Relaxed structures: SnSiO4

Biaxial strain was applied to SnSiO4 in the (001) plane. Positive strain is tensile. Indices refer to the conventional cell of the ordered crystal (Cmmm). On the tetragonal axes of the simpler crystal in which Si and Sn aren't told apart, (001) is of the type {001}. The atoms and the rest of the lattice relaxed, so that the only stress is the imposed one.

SnSiO4 (Cmmm), +3% biaxial strain in the (001) plane, relaxed in PBEsol (VASP):
{"group": "Cmmm", "cell": {"a": 6.464, "b": 6.63, "c": 2.903}, "sites": [["O", "4h", 0.2182, 0, 0.5], ["O", "4i", 0, 0.3255, 0], ["Si", "2c", 0, 0.5, 0.5], ["Sn", "2a", 0, 0, 0]]}

SnSiO4 (Cmmm), +3% biaxial strain in the (001) plane, other dimensions held, relaxed in PBEsol (VASP):
{"group": "Cmmm", "cell": {"a": 6.464, "b": 6.63, "c": 2.956}, "sites": [["O", "4h", 0.2176, 0, 0.5], ["O", "4i", 0, 0.3255, 0], ["Si", "2c", 0, 0.5, 0.5], ["Sn", "2a", 0, 0, 0]]}
